Relaxed structures from a DFT study of Bi on Pb's site in Pb2ZrTiO6 (R3m)

They can include metastable forms and reference structures, such as a clean host or a free molecule. Learned potentials proposed many of the starting structures, and made any amorphous part.

A periodic cell (BiO36Pb11Ti6Zr6, charge +1), relaxed in r2SCAN:
60
Lattice="5.7339 -6.621 -4.7477 -2.867 8.2762 -4.7477 5.7339 6.621 4.7477" pbc="T T T"
O 4.258 2.409 -7.683
Ti 2.861 1.651 -6.216
O 5.77 -1.66 -5.307
O 4.32 0.827 -5.327
O 2.926 3.306 -5.339
O 4.273 5.839 -5.302
O 1.367 5.809 -5.228
O 7.139 5.823 -5.242
Pb 5.716 3.302 -4.777
Bi -2.569 8.185 -4.61
Zr 5.69 0.001 -3.872
Zr 8.6 4.908 -3.895
Zr 2.867 4.954 -3.889
O 7.354 8.984 -2.962
O 7.202 -0.904 -2.877
O 5.774 1.747 -2.866
O 4.424 4.089 -2.895
O 8.729 6.739 -2.941
O 4.3 8.985 -2.875
O 4.171 -0.88 -2.828
O 1.415 4.021 -2.833
O 7.138 4.047 -2.827
O 2.938 6.685 -2.842
O 1.564 9.023 -2.844
Pb 5.965 -3.268 -2.502
Pb 5.63 6.62 -2.469
Pb 2.766 1.712 -2.439
Pb 8.522 1.658 -2.438
Pb 0.006 6.569 -2.44
Ti 2.93 -1.656 -1.505
Ti 8.668 -1.652 -1.492
Ti -0.017 3.29 -1.486
Ti 5.734 3.311 -1.5
Ti 2.863 8.28 -1.51
O 8.529 0.017 -0.581
O 4.269 2.483 -0.59
O 9.998 2.512 -0.57
O 5.753 4.954 -0.566
O 4.316 7.431 -0.564
O 7.198 7.449 -0.556
O 2.961 9.937 -0.57
O 4.214 12.538 -0.56
O 2.677 0.006 -0.541
O 1.372 2.432 -0.514
O 7.139 2.474 -0.519
O 1.48 7.436 -0.527
Pb 5.913 -0.039 -0.07
Pb 2.788 5.031 -0.074
Pb 8.527 4.956 -0.054
Pb 5.722 9.911 -0.022
Zr 8.68 1.644 0.873
Zr 3.004 1.681 0.87
Zr 5.692 6.613 0.866
O 2.754 3.381 1.926
O 8.491 3.375 1.94
O 4.186 5.717 1.895
O 7.195 5.695 1.856
O 5.749 8.359 1.89
O 4.441 10.744 1.862
Pb 5.924 3.389 2.266

A periodic cell (BiO36Pb11Ti6Zr6, charge -1), relaxed in r2SCAN:
60
Lattice="5.7339 -6.621 -4.7477 -2.867 8.2762 -4.7477 5.7339 6.621 4.7477" pbc="T T T"
O 4.098 2.433 -7.674
Ti 2.803 1.673 -6.163
O 4.354 0.746 -5.382
O 5.891 -1.668 -5.282
O 1.386 5.591 -5.305
O 4.222 5.817 -5.332
O 7.044 5.714 -5.243
O 3.109 3.234 -5.135
Pb 5.766 3.391 -4.817
Bi 5.715 -6.394 -4.738
Zr 5.67 0.015 -3.879
Zr 2.876 4.949 -3.877
Zr 8.629 5.1 -3.935
O 4.255 -0.994 -2.858
O 7.203 -0.872 -2.867
O 5.729 1.781 -2.876
O 4.533 4.254 -2.853
O 2.874 6.727 -2.874
O 8.383 6.849 -2.914
O 4.183 9.12 -2.868
O 1.475 3.972 -2.777
O 7.242 4.039 -2.838
O -1.297 4.265 -2.846
O 1.415 9.029 -2.757
Pb 5.874 -3.268 -2.487
Pb 2.549 1.631 -2.501
Pb 8.42 1.866 -2.529
Pb 5.717 6.514 -2.42
Pb 0.072 6.747 -2.439
O 7.038 9.251 -2.271
Ti -0.094 3.394 -1.576
Ti 2.924 -1.652 -1.514
Ti 8.633 -1.664 -1.523
Ti 5.672 3.283 -1.484
Ti 2.902 8.296 -1.492
O 7.082 2.407 -0.561
O 9.87 2.719 -0.642
O 4.33 7.416 -0.563
O 4.371 12.248 -0.626
O 3.015 -0.094 -0.519
O 8.466 -0.063 -0.506
O 1.25 2.276 -0.512
O 4.232 2.559 -0.537
O 5.834 4.957 -0.525
O 1.492 7.409 -0.524
O 2.907 9.9 -0.507
O 7.263 7.416 -0.342
Pb 5.739 10.015 -0.233
Pb 5.935 -0.007 -0.076
Pb 8.51 4.922 -0.083
Pb 2.735 5.026 -0.048
Zr 2.899 1.63 0.841
Zr 8.827 1.569 0.841
Zr 5.681 6.603 0.931
O 8.458 3.388 1.785
O 2.696 3.367 1.874
O 4.171 5.694 1.922
O 7.263 5.767 1.936
O 5.687 8.341 1.959
Pb 6.044 3.206 2.171

A periodic cell (BiO36Pb11Ti6Zr6, charge +3), relaxed in r2SCAN:
60
Lattice="5.7339 -6.621 -4.7477 -2.867 8.2762 -4.7477 5.7339 6.621 4.7477" pbc="T T T"
O 3.025 0.127 -7.651
O 4.237 2.493 -7.75
Ti 2.823 1.645 -6.218
O 5.712 -1.61 -5.334
O 4.343 0.913 -5.314
O 2.917 3.339 -5.331
O 7.139 5.76 -5.294
O 4.28 5.89 -5.272
O 1.35 5.952 -5.111
O 5.799 -4.324 -4.97
Pb 3.064 8.063 -4.884
Pb 5.677 3.222 -4.802
Bi -2.634 8.197 -4.65
Zr 5.756 -0.074 -3.919
Zr 2.859 4.926 -3.889
Zr 8.524 4.934 -3.937
O -1.23 4.265 -2.964
O 5.714 1.74 -2.859
O 4.468 4.136 -2.917
O 7.35 9.029 -2.937
O 4.167 -0.758 -2.783
O 7.283 -0.773 -2.817
O 7.15 4.057 -2.796
O 3.016 6.686 -2.828
O 1.587 9.003 -2.781
O 4.335 9.014 -2.764
Pb 3.102 1.556 -2.58
O 1.586 4.005 -2.58
Pb 5.913 -3.427 -2.538
Pb 8.44 1.51 -2.539
Pb 5.575 6.532 -2.523
Pb -0.088 6.654 -2.483
Ti -0.008 3.486 -1.818
Ti 2.912 -1.669 -1.505
Ti 8.629 -1.659 -1.509
Ti 5.783 3.327 -1.504
Ti 2.869 8.245 -1.484
O 8.583 0.007 -0.556
O 2.564 0.164 -0.58
O 4.205 2.537 -0.612
O 5.705 4.946 -0.551
O 4.228 12.548 -0.575
O 7.232 2.526 -0.527
O 10.097 2.557 -0.523
O 4.352 7.431 -0.536
O 7.231 7.438 -0.525
O 1.509 7.474 -0.467
O 3.053 9.901 -0.494
Pb 5.507 9.835 -0.333
Pb 2.987 5.011 -0.102
Pb 8.548 4.963 -0.055
Zr 3.125 1.62 0.913
Zr 8.59 1.611 0.906
Zr 5.746 6.689 0.894
O 2.689 3.389 1.827
O 7.207 5.656 1.833
O 4.262 5.678 1.897
O 5.709 8.452 1.855
O 8.613 3.384 2
Pb 5.866 3.558 2.229

A periodic cell (BiO36Pb11Ti6Zr6, charge +1), relaxed in r2SCAN:
60
Lattice="5.7339 -6.621 -4.7477 -2.867 8.2762 -4.7477 5.7339 6.621 4.7477" pbc="T T T"
O 4.215 2.458 -7.586
Ti 2.859 1.638 -6.236
O 5.575 -1.66 -5.294
O 4.288 0.861 -5.283
O 2.827 3.311 -5.316
O 4.399 5.68 -5.273
O 7.242 5.837 -5.331
O 1.519 5.883 -5.331
Pb 2.994 -1.584 -4.829
Pb 5.606 3.336 -4.826
Zr 5.87 -0.053 -3.933
Zr 2.831 4.946 -3.854
Zr 8.547 4.961 -3.879
O 3.045 -3.176 -2.856
O 4.149 -0.659 -2.892
O 7.007 4.065 -2.872
O 2.954 6.705 -2.856
O 1.557 9.039 -2.883
O 7.224 8.985 -2.876
O 7.216 -0.984 -2.804
O 5.561 1.685 -2.84
O 4.277 3.962 -2.85
O 1.238 4.192 -2.845
O 8.685 6.693 -2.843
O 4.29 9.029 -2.834
Pb 8.821 1.701 -2.489
Pb -0.105 6.561 -2.488
Pb 5.645 6.829 -2.491
Pb 5.72 -3.347 -2.421
Bi 3.321 1.476 -2.401
Ti 2.846 -1.71 -1.509
Ti 8.589 -1.631 -1.495
Ti 0.088 3.271 -1.507
Ti 5.817 3.36 -1.514
Ti 2.859 8.289 -1.503
O 2.915 0.062 -0.636
O 4.291 2.388 -0.627
O 10.072 2.401 -0.566
O 2.874 9.939 -0.577
O 8.6 -0.037 -0.512
O 1.456 2.538 -0.525
O 7.161 2.505 -0.535
O 5.593 4.906 -0.495
O 1.458 7.433 -0.544
O 7.186 7.392 -0.547
O 4.316 7.48 -0.542
O 4.42 12.379 -0.463
Pb 11.409 0.001 -0.053
Pb 3.047 4.933 -0.088
Pb 5.76 -0.033 -0.031
Pb 5.643 9.938 -0.047
Zr 2.852 1.629 0.886
Zr 8.603 1.701 0.853
Zr 5.805 6.614 0.889
O 3.063 3.393 1.861
O 7.225 5.677 1.938
O 4.199 5.821 1.889
O 5.704 8.377 1.9
O 4.276 10.625 1.89
Pb 5.593 3.312 2.271

A periodic cell (BiO36Pb11Ti6Zr6, charge -1), relaxed in r2SCAN:
60
Lattice="5.7339 -6.621 -4.7477 -2.867 8.2762 -4.7477 5.7339 6.621 4.7477" pbc="T T T"
O 4.203 2.521 -7.688
Ti 2.859 1.642 -6.285
O 2.925 3.352 -5.364
O 5.763 -1.667 -5.261
O 4.385 0.911 -5.342
O 4.309 5.827 -5.271
O 7.158 5.785 -5.326
O 1.46 5.86 -5.259
Pb 5.785 3.308 -4.755
Pb 2.854 8.132 -4.761
Zr 2.855 4.852 -3.865
Zr 8.608 5.022 -3.895
Zr 5.667 0.031 -3.841
O 4.044 -0.708 -2.878
O 1.365 3.896 -2.911
O 2.877 6.655 -2.878
O 8.688 6.774 -2.881
O 1.43 8.941 -2.856
O 7.275 9.051 -2.863
O 3.061 -3.272 -2.833
O 7.217 -0.843 -2.849
O 5.861 1.813 -2.828
O 4.48 4.216 -2.835
O 7.133 4.174 -2.838
O 4.177 9.053 -2.849
Pb 5.832 -3.437 -2.487
Bi 2.537 1.417 -2.503
Pb 8.619 1.612 -2.48
Pb 5.647 6.469 -2.46
Pb -0.013 6.707 -2.43
Ti 2.893 -1.767 -1.536
Ti 8.578 -1.663 -1.507
Ti 5.74 3.302 -1.474
Ti -0.068 3.354 -1.526
Ti 2.878 8.267 -1.473
O 2.755 0.008 -0.651
O 1.401 2.37 -0.679
O 8.581 0.014 -0.574
O 5.823 5.044 -0.582
O 4.306 7.391 -0.588
O 10.06 2.482 -0.504
O 7.25 2.633 -0.485
O 1.468 7.388 -0.524
O 7.24 7.488 -0.516
O 4.363 12.305 -0.548
O 2.885 9.836 -0.442
O 4.465 2.608 -0.335
Pb 0.053 0.099 -0.087
Pb 8.498 4.812 -0.125
Pb 5.603 9.926 -0.065
Pb 2.868 5.084 -0.035
Zr 2.922 1.682 0.794
Zr 8.595 1.602 0.887
Zr 5.856 6.675 0.933
O 5.299 8.452 1.829
O 2.76 3.4 1.879
O 7.095 5.302 1.852
O 4.232 5.692 1.856
O 4.409 10.865 1.935
Pb 5.678 3.437 2.197

A periodic cell (BiO36Pb11Ti6Zr6, atomic moments summing to 0.8 μB), relaxed in r2SCAN:
60
Lattice="5.7339 -6.621 -4.7477 -2.867 8.2762 -4.7477 5.7339 6.621 4.7477" pbc="T T T"
O 4.212 2.481 -7.678
Ti 2.843 1.621 -6.253
O 2.94 3.345 -5.353
O 5.762 -1.676 -5.269
O 4.384 0.891 -5.346
O 1.442 5.842 -5.278
O 4.322 5.822 -5.278
O 7.181 5.803 -5.331
Pb 5.751 3.303 -4.774
Pb 2.901 8.179 -4.779
Zr 5.687 0.01 -3.859
Zr 2.843 4.89 -3.883
Zr 8.595 4.998 -3.878
O 4.065 -0.706 -2.877
O 5.823 1.789 -2.855
O 1.369 3.958 -2.893
O 4.456 4.183 -2.855
O 2.935 6.673 -2.883
O 4.188 9.068 -2.858
O 7.216 -0.858 -2.844
O 7.123 4.13 -2.849
O 8.651 6.741 -2.841
O 1.459 8.942 -2.844
O 7.263 9.066 -2.824
Pb 5.841 -3.439 -2.48
Pb 8.593 1.656 -2.459
Pb 5.57 6.461 -2.515
Bi 2.629 1.445 -2.418
Pb -0.008 6.71 -2.428
Ti 2.893 -1.741 -1.54
Ti 8.585 -1.649 -1.508
Ti -0.058 3.332 -1.526
Ti 5.734 3.278 -1.492
Ti 2.872 8.293 -1.493
O 2.796 0.045 -0.665
O 1.463 2.396 -0.683
O 8.58 0.016 -0.564
O 5.785 5.006 -0.587
O 4.317 7.416 -0.585
O 4.336 12.359 -0.553
O 4.391 2.514 -0.459
O 10.067 2.471 -0.51
O 7.228 2.567 -0.529
O 1.477 7.385 -0.543
O 2.882 9.877 -0.498
O 7.266 7.486 -0.429
Pb 8.494 4.877 -0.109
Pb 2.795 5.037 -0.057
Pb 0.029 0.059 -0.043
Pb 5.647 9.916 -0.05
Zr 8.604 1.618 0.894
Zr 2.929 1.676 0.858
Zr 5.732 6.631 0.86
O 2.769 3.396 1.886
O 8.69 3.398 1.891
O 7.108 5.508 1.889
O 4.196 5.698 1.852
O 5.504 8.39 1.872
O 4.391 10.768 1.917
Pb 5.744 3.457 2.266

A periodic cell (BiO36Pb11Ti6Zr6, charge +3), relaxed in r2SCAN:
60
Lattice="5.7339 -6.621 -4.7477 -2.867 8.2762 -4.7477 5.7339 6.621 4.7477" pbc="T T T"
O 4.262 2.418 -7.548
Ti 2.922 1.688 -6.231
O 4.267 0.785 -5.317
O 2.878 3.343 -5.299
O 7.276 5.847 -5.324
O 1.47 5.895 -5.331
O 5.699 -1.642 -5.213
O 4.513 5.781 -5.136
Pb 5.938 3.194 -5.041
Pb 3.091 -1.576 -4.833
Zr 2.884 5.143 -4.157
Zr 5.846 -0.006 -3.877
Zr 8.644 4.916 -3.861
O 3.07 -3.164 -2.877
O 4.192 -0.653 -2.859
O 5.404 1.924 -2.946
O -1.21 4.192 -2.861
O 6.922 4.164 -2.894
O 8.501 6.713 -2.873
O 1.546 9.15 -2.883
O 1.435 4.159 -2.805
O 2.861 6.748 -2.836
O 4.259 9.111 -2.779
O 7.305 9.16 -2.844
Pb 5.568 -3.489 -2.664
O 7.264 -0.732 -2.686
Pb 8.853 1.403 -2.566
O 2.869 3.874 -2.489
Pb -0.011 6.603 -2.46
Pb 5.957 6.645 -2.548
Bi 3.149 1.462 -2.392
Ti 2.798 -1.693 -1.54
Ti 8.65 -1.662 -1.506
Ti -0.013 3.248 -1.473
Ti 5.903 3.267 -1.491
Ti 2.938 8.227 -1.545
O 4.275 2.424 -0.682
O 2.917 0.051 -0.602
O 5.526 4.934 -0.634
O 7.144 7.473 -0.579
O 8.765 0.015 -0.499
O 1.44 2.51 -0.546
O 7.149 2.458 -0.516
O 10.067 2.526 -0.515
O 4.272 7.54 -0.463
O 1.386 7.583 -0.525
O 2.81 9.966 -0.54
O 4.351 12.429 -0.513
Pb 2.984 4.914 -0.14
Pb 5.71 9.768 -0.137
Pb 5.667 0.086 -0.044
Zr 5.817 6.577 0.832
Zr 8.602 1.636 0.861
Zr 2.813 1.671 0.877
O 2.975 3.455 1.887
O 7.271 5.718 1.896
O 4.241 5.869 1.918
O 5.707 8.378 1.88
Pb 5.643 3.225 2.291
Pb 5.679 6.505 4.628

A periodic cell (BiO36Pb11Ti6Zr6, charge +3), relaxed in r2SCAN:
60
Lattice="5.7339 -6.621 -4.7477 -2.867 8.2762 -4.7477 5.7339 6.621 4.7477" pbc="T T T"
O 3.084 0.325 -7.75
Ti 2.767 1.561 -6.186
O 4.394 0.933 -5.407
O 2.965 3.314 -5.446
O 7.287 5.949 -5.253
O 5.676 -1.689 -5.245
O 1.471 5.858 -5.229
O 4.371 5.862 -5.159
Pb 5.7 3.268 -4.799
Pb 2.896 7.982 -4.827
Zr 5.753 -0.021 -3.882
Zr 2.805 4.82 -3.889
Zr 8.576 5.024 -3.848
O 5.74 1.767 -2.882
O 4.404 4.085 -2.87
O 7.336 9.041 -2.932
O 3.007 -3.226 -2.827
O 7.242 -0.868 -2.757
O 4.152 -0.753 -2.846
O 7.094 4.177 -2.806
O 2.954 6.61 -2.834
O 4.205 9.041 -2.771
O 1.397 3.99 -2.72
O 1.43 8.894 -2.705
Pb 5.553 -3.329 -2.568
Pb 5.432 6.477 -2.559
Pb 3.031 1.531 -2.479
Pb 8.597 1.565 -2.469
Pb 0.07 6.572 -2.455
Ti 8.532 -1.758 -1.558
Ti -0.123 3.337 -1.565
Ti 5.813 3.345 -1.515
Ti 2.859 -1.633 -1.422
Ti 2.861 8.308 -1.445
O 4.356 2.471 -0.57
O 2.926 -0.008 -0.495
O 8.746 0.009 -0.497
O 10.133 2.366 -0.496
O 7.231 2.539 -0.538
O 5.68 4.952 -0.538
O 1.539 7.309 -0.48
O 4.322 7.422 -0.535
O 4.379 12.307 -0.523
O 1.455 2.454 -0.439
O 7.273 7.389 -0.431
O 2.902 9.89 -0.421
Bi 11.042 -0.031 -0.105
Pb 2.895 5.107 -0.137
Pb 5.529 9.897 -0.086
Pb 8.589 4.927 0.005
O 1.06 1.623 0.735
Zr 3.169 1.7 0.828
Zr 8.481 1.66 0.902
Zr 5.725 6.623 0.896
O 4.213 5.736 1.901
O 5.632 8.374 1.897
O 2.958 3.327 2.048
O 7.175 5.63 1.964
O 4.373 10.765 1.96
Pb 5.772 3.53 2.322

A periodic cell (BiO36Pb11Ti6Zr6, charge +1), relaxed in r2SCAN:
60
Lattice="5.7339 -6.621 -4.7477 -2.867 8.2762 -4.7477 5.7339 6.621 4.7477" pbc="T T T"
O 4.09 2.45 -7.689
Ti 2.896 1.639 -6.231
O 5.63 -1.689 -5.279
O 4.293 0.849 -5.307
O 2.759 3.296 -5.34
O 1.514 5.868 -5.332
O 7.334 5.984 -5.331
O 4.448 5.734 -5.195
Pb 3.017 -1.64 -4.824
Pb -0.001 3.345 -4.795
Pb 5.747 3.268 -4.813
Bi 8.275 8.185 -4.652
Zr 5.815 -0.034 -3.868
Zr 8.597 4.906 -3.889
Zr 2.873 4.953 -3.902
O 8.569 6.747 -2.96
O 3.056 -3.253 -2.865
O 4.213 -0.83 -2.884
O 5.711 1.743 -2.88
O 1.252 4.17 -2.9
O 6.96 4.189 -2.898
O 1.415 8.94 -2.88
O 7.182 8.968 -2.934
O 7.25 -0.931 -2.771
O 4.257 3.961 -2.827
O 2.851 6.682 -2.842
O 4.15 9.083 -2.837
Pb 5.523 -3.343 -2.521
Pb 8.845 1.596 -2.5
Pb 3.039 1.684 -2.474
Pb 0.104 6.601 -2.467
Pb 5.732 6.59 -2.469
Ti 2.822 -1.652 -1.497
Ti 8.55 -1.696 -1.53
Ti 0.059 3.285 -1.496
Ti 5.766 3.292 -1.519
Ti 2.87 8.269 -1.518
O 2.892 -0.024 -0.55
O 1.506 2.546 -0.581
O 7.212 2.543 -0.584
O 5.589 4.947 -0.567
O 1.437 7.38 -0.557
O 7.19 7.358 -0.602
O 2.709 9.933 -0.569
O 8.785 -0.01 -0.536
O 4.358 2.389 -0.539
O 10.151 2.356 -0.514
O 4.275 7.479 -0.541
O 4.412 12.298 -0.505
Pb 5.539 -0.043 -0.081
Pb 3.032 5.004 -0.115
Zr 8.467 1.664 0.836
Zr 2.8 1.65 0.868
Zr 5.825 6.61 0.858
O 4.225 5.813 1.837
O 3.042 3.381 1.944
O 7.225 5.618 1.917
O 5.723 8.35 1.885
O 4.274 10.602 1.93
Pb 5.611 3.351 2.274

A periodic cell (BiO36Pb11Ti6Zr6, charge +1), relaxed in r2SCAN:
60
Lattice="5.7339 -6.621 -4.7477 -2.867 8.2762 -4.7477 5.7339 6.621 4.7477" pbc="T T T"
Bi 3.029 1.75 -9.333
O 3.042 0.189 -7.732
O 4.148 2.571 -7.666
Ti 2.831 1.652 -6.2
O 5.663 -1.671 -5.271
O 4.318 0.883 -5.333
O 2.822 3.307 -5.317
O 4.302 5.78 -5.293
O 7.187 5.887 -5.299
O 1.402 5.877 -5.245
Pb 5.714 3.327 -4.772
Zr 5.671 0.009 -3.863
Zr 2.835 4.944 -3.88
Zr 8.567 4.967 -3.888
O 5.815 1.776 -2.887
O 4.36 4.058 -2.875
O 2.973 6.702 -2.866
O 7.269 8.972 -2.948
O 7.158 -0.908 -2.849
O 4.091 -0.749 -2.816
O 1.322 4.127 -2.825
O 7.059 4.164 -2.83
O 1.474 8.969 -2.824
O 4.21 9.082 -2.84
Pb 5.934 -3.298 -2.493
Pb 5.572 6.614 -2.47
Pb 2.757 1.666 -2.432
Pb 8.501 1.68 -2.446
Pb 0 6.576 -2.442
Ti 2.889 -1.663 -1.488
Ti 8.621 -1.627 -1.494
Ti -0.05 3.303 -1.485
Ti 5.704 3.329 -1.504
Ti 2.827 8.312 -1.493
O 8.455 0.014 -0.555
O 4.281 2.42 -0.592
O 10.04 2.399 -0.56
O 5.648 4.956 -0.551
O 7.208 7.385 -0.552
O 4.3 7.473 -0.566
O 4.302 12.342 -0.576
O 2.589 -0.012 -0.504
O 1.359 2.446 -0.523
O 7.156 2.541 -0.54
O 1.471 7.362 -0.539
O 2.815 9.912 -0.507
Pb 5.844 -0.061 -0.057
Pb 2.774 5.065 -0.068
Pb 8.517 4.974 -0.034
Pb 5.656 9.966 -0.029
Zr 2.977 1.692 0.869
Zr 8.595 1.675 0.881
Zr 5.665 6.647 0.86
O 2.792 3.409 1.902
O 8.584 3.428 1.889
O 7.114 5.66 1.888
O 4.131 5.788 1.882
O 5.77 8.384 1.876
O 4.345 10.705 1.898
Pb 5.843 3.457 2.287

A periodic cell (BiO36Pb11Ti6Zr6, charge -1), relaxed in r2SCAN:
60
Lattice="5.7339 -6.621 -4.7477 -2.867 8.2762 -4.7477 5.7339 6.621 4.7477" pbc="T T T"
O 4.217 2.152 -7.692
O 3.059 -0.23 -7.045
Ti 2.867 1.601 -6.157
O 5.595 -1.586 -5.376
O 2.883 3.347 -5.364
O 7.055 5.459 -5.417
O 4.343 5.774 -5.274
O 1.565 5.903 -5.29
O 4.306 0.979 -5.084
O -1.264 5.82 -5.132
Pb 3.06 -1.654 -5.014
Pb 5.711 3.388 -4.834
Bi 8.399 8.1 -4.744
Zr 5.835 0.001 -3.89
Zr 2.836 4.922 -3.887
Zr 8.534 5.149 -3.933
O 4.29 -0.927 -2.895
O 7.114 3.986 -2.872
O 1.291 4.134 -2.852
O 4.379 4.054 -2.874
O 7.307 8.881 -2.919
O 1.552 9.103 -2.885
O 7.272 -0.981 -2.836
O 2.945 6.692 -2.842
O 4.34 8.974 -2.823
O 3.019 -3.349 -2.685
O 5.654 1.653 -2.705
Pb 3.159 1.549 -2.555
Pb 8.753 1.947 -2.572
Pb 5.652 -3.238 -2.452
Pb -0.139 6.517 -2.523
Pb 5.577 6.702 -2.441
Ti 2.841 -1.722 -1.569
Ti 8.578 -1.68 -1.544
Ti 0.06 3.28 -1.542
Ti 5.796 3.309 -1.489
Ti 2.862 8.249 -1.491
O 3.082 0.032 -0.616
O 9.958 2.638 -0.56
O 5.728 4.984 -0.565
O 2.984 9.906 -0.57
O 8.848 -0.116 -0.503
O 7.162 2.473 -0.481
O 1.446 2.647 -0.508
O 4.298 2.584 -0.502
O 4.312 7.432 -0.518
O 1.464 7.488 -0.51
O 7.152 7.53 -0.442
Pb 5.601 -0.105 -0.104
Pb 3.006 4.81 -0.096
Pb 5.556 9.912 -0.117
Zr 2.742 1.55 0.789
Zr 8.607 1.645 0.841
Zr 5.799 6.577 0.934
O 2.895 3.298 1.839
O 4.304 10.644 1.809
O 4.305 5.593 1.91
O 5.632 8.376 1.906
O 7.287 5.716 1.987
Pb 5.461 3.099 2.144

A periodic cell (BiO36Pb11Ti6Zr6, charge -1), relaxed in r2SCAN:
60
Lattice="5.7339 -6.621 -4.7477 -2.867 8.2762 -4.7477 5.7339 6.621 4.7477" pbc="T T T"
O 4.157 2.315 -7.711
O 3.023 -0.214 -7.025
Ti 2.827 1.582 -6.17
O 5.629 -1.594 -5.348
O 2.849 3.325 -5.328
O 4.3 5.725 -5.318
O 7.102 5.759 -5.289
O 1.485 5.902 -5.288
O 4.454 1.054 -5.241
O 1.555 0.83 -5.035
Pb 5.778 3.386 -4.815
Bi -2.658 8.102 -4.782
Zr 5.658 0.011 -3.86
Zr 2.833 4.914 -3.913
Zr 8.64 5.167 -3.925
O 7.105 -1.051 -2.887
O 4.426 4.107 -2.861
O 7.175 4.064 -2.867
O 1.326 4.157 -2.852
O 3.07 6.711 -2.896
O 7.25 8.77 -2.87
O 4.207 9.18 -2.898
O 4.096 -0.764 -2.84
O 5.853 1.739 -2.806
O 1.452 8.936 -2.839
Pb 8.512 1.967 -2.59
Pb 5.946 -3.34 -2.499
Pb 2.576 1.491 -2.535
Pb 5.556 6.506 -2.481
Pb -0.107 6.669 -2.43
Ti 2.938 -1.775 -1.597
Ti 8.628 -1.671 -1.527
Ti -0.035 3.342 -1.526
Ti 5.69 3.251 -1.507
Ti 2.836 8.25 -1.501
O 2.57 -0.059 -0.559
O 9.971 2.579 -0.59
O 5.77 4.978 -0.576
O 4.377 7.491 -0.585
O 2.828 9.873 -0.557
O 4.445 12.112 -0.628
O 8.429 -0.067 -0.522
O 4.345 2.437 -0.498
O 7.183 2.533 -0.531
O 1.446 2.663 -0.53
O 1.541 7.337 -0.51
Pb 8.432 4.927 -0.276
Pb 5.907 -0.058 -0.088
Pb 2.691 4.917 -0.082
Pb 5.645 9.898 -0.094
Zr 2.903 1.604 0.817
Zr 8.757 1.574 0.806
Zr 5.638 6.563 0.913
O 4.365 10.615 1.799
O 2.753 3.287 1.918
O 8.663 3.32 1.905
O 4.087 5.702 1.864
O 5.821 8.357 1.905
O 7.093 5.633 1.976
Pb 5.976 3.127 2.198

A periodic cell (BiO78Pb25Ti13Zr13, charge +1), relaxed in r2SCAN:
130
Lattice="11.4679 -3.3105 4.7477 8.6009 1.6552 -9.4954 2.867 8.2762 9.4954" pbc="T T T"
Bi 8.806 1.589 -9.355
O 9.977 2.423 -7.697
Ti 8.626 1.656 -6.201
O 7.201 0.808 -5.357
O 8.617 3.315 -5.351
O 10.068 0.837 -5.331
O 12.94 0.826 -5.323
O 15.808 0.842 -5.306
Pb 11.529 3.312 -4.78
Zr 11.514 -0.007 -3.873
Zr 17.251 0.001 -3.889
Zr 8.646 4.974 -3.872
O 18.826 -0.941 -2.997
O 13.035 -0.881 -2.879
O 15.746 -0.888 -2.873
O 11.518 1.748 -2.878
O 17.265 1.74 -2.865
O 5.804 1.766 -2.897
O 7.113 4.107 -2.878
O 10.145 4.061 -2.889
O 12.845 4.087 -2.889
Pb 11.526 6.676 -2.453
Pb 8.633 1.668 -2.444
Pb 14.381 1.656 -2.444
Ti 14.364 -1.651 -1.507
Ti 5.776 3.315 -1.519
Ti 11.504 3.304 -1.521
Ti 17.241 3.309 -1.507
O 2.729 0.008 -0.555
O 8.61 0.007 -0.578
O 14.38 0.001 -0.578
O 4.327 2.454 -0.605
O 7.204 2.493 -0.578
O 10.07 2.482 -0.582
O 12.936 2.485 -0.579
O 15.802 2.491 -0.575
O 18.679 2.512 -0.57
O 11.508 4.979 -0.595
O 17.21 4.984 -0.591
O 10.062 7.488 -0.55
O 12.857 7.532 -0.585
Pb 5.84 -0.015 -0.035
Pb 11.502 0.021 -0.036
Pb 17.216 0.016 -0.032
Pb 14.401 4.93 -0.034
Pb 8.594 4.968 -0.038
Zr 2.978 1.699 0.856
Zr 8.643 1.667 0.873
Zr 14.367 1.655 0.875
Zr 11.495 6.549 0.851
O 11.585 8.401 1.782
O 11.509 -1.55 1.87
O 4.427 0.762 1.871
O 7.122 0.781 1.869
O 10.168 0.796 1.86
O 12.862 0.769 1.883
O 15.89 0.768 1.861
O 2.894 3.411 1.886
O 8.627 3.421 1.869
O 14.364 3.414 1.863
O 20.109 3.407 1.884
O 7.276 5.748 1.873
O 13.022 5.745 1.872
O 15.715 5.749 1.881
O 18.746 5.725 1.852
O 9.969 5.768 1.889
Pb 8.616 -1.663 2.308
Pb 14.304 -1.636 2.295
Pb 5.807 3.333 2.324
Pb 11.495 3.281 2.319
Pb 17.271 3.322 2.306
Pb 14.415 8.239 2.307
Pb 8.565 8.252 2.296
Ti 5.772 0.004 3.25
Ti 11.489 -0.011 3.25
Ti 14.37 4.964 3.246
Ti 8.631 4.974 3.255
Ti 20.118 4.973 3.251
O 10.049 -0.832 4.153
O 12.906 -0.837 4.191
O 17.243 1.647 4.175
O 5.762 1.666 4.167
O 11.488 1.659 4.172
O 7.196 4.134 4.178
O 10.064 4.146 4.172
O 12.935 4.122 4.173
O 15.79 4.123 4.176
O 18.659 4.137 4.169
O 4.34 4.158 4.179
O 8.614 6.622 4.185
O 14.364 6.62 4.172
O 20.052 6.637 4.151
Pb 8.624 1.646 4.711
Pb 14.351 1.709 4.703
Pb 5.733 6.645 4.703
Pb 11.498 6.621 4.719
Pb 17.281 6.621 4.705
Zr 5.77 3.322 5.631
Zr 11.492 3.318 5.619
Zr 17.223 3.314 5.612
Zr 8.613 8.28 5.629
O 7.278 2.415 6.613
O 9.97 2.448 6.62
O 13.002 2.419 6.615
O 15.699 2.443 6.615
O 5.743 5.07 6.649
O 11.482 5.071 6.618
O 17.259 5.063 6.617
O 4.402 7.395 6.585
O 10.149 7.407 6.604
O 12.849 7.4 6.616
O 7.093 7.434 6.658
Pb 11.538 0.064 7.045
Pb 8.661 4.955 7.058
Pb 14.368 4.983 7.055
Ti 14.38 1.666 7.996
Ti 5.771 6.627 7.986
Ti 11.497 6.631 7.984
O 12.932 0.832 8.919
O 14.36 3.323 8.911
O 10.042 5.813 8.909
O 12.925 5.804 8.913
O 15.799 5.788 8.91
O 18.666 5.785 8.922
O 7.166 5.822 8.953
Pb 11.492 3.297 9.462
Zr 8.634 4.963 10.37
Zr 14.346 4.978 10.364
O 12.84 4.093 11.375
O 8.658 6.714 11.379
